Cr3Nb2WN6 (Cmmm)

This crystal was modelled from Ti3Nb2WN6 (Cmmm; itself made from TiNbN2 by substitution) by replacing Ti by Cr.

PBEsol: plane-wave DFT (VASP), gave the structure
PET-OMat-S: machine-learned potential, relaxed for itself
r2SCAN: meta-GGA DFT (VASP), at the PBEsol geometry

Computing times, on virtual CPUs of a shared server
Method | k-points | One run
PBEsol (VASP) | 8×8×7 | 3.6 min on 8 CPUs
r2SCAN (VASP) | 8×8×7 | 6.3 min on 12 CPUs
PET-OMat-S | n/a | under 1 s on 1 CPU
One run is the wall time to compute the 12-atom cell from scratch, at fixed geometry with those k-points, plus any analysis of its bands, orbitals and charges, which differs between methods.

A machine-learned potential finds that this structure, once disturbed, distorts and gains at least 31 meV per atom. The density of states is a broadened average over interpolated bands, and can be 20% or more from the value at the Fermi level itself. The spins were started parallel, and another order may lie lower.

The crystal is orthorhombic (Cmmm). Its primitive cell in extended XYZ format, in Å:
12
Lattice="2.1318 -6.3942 0 2.1318 6.3942 0 0 0 4.2047" pbc="T T T"
N 2.132 4.287 2.102
N 0 0 0
N 2.132 0 2.102
N 2.132 2.128 0
N 2.132 -4.287 2.102
N 2.132 -2.128 0
Cr 2.132 4.259 0
Cr 2.132 0 0
Cr 2.132 -4.259 0
Nb 2.132 2.137 2.102
Nb 2.132 -2.137 2.102
W 0 0 2.102

At 0 K, PET-OMat-S finds it unstable, with imaginary vibration at the zone centre (down to 141i cm⁻¹).

Property | PBEsol | PET-OMat-S | r2SCAN
Formation energy (eV/atom) | −0.689 | −0.495 | n/a
Spin moment per atom (μB) | 0.54 | n/a | 0.58
Volume per atom (Å³) | 9.55 | 9.91 | n/a
Density of states within 0.4 eV of E_F (states/eV per atom) | 0.52 | n/a | 0.46

It has no band gap in PBEsol. Local-orbital PBEsol in the program SIESTA disagrees on the formation energy, giving −0.882 eV/atom.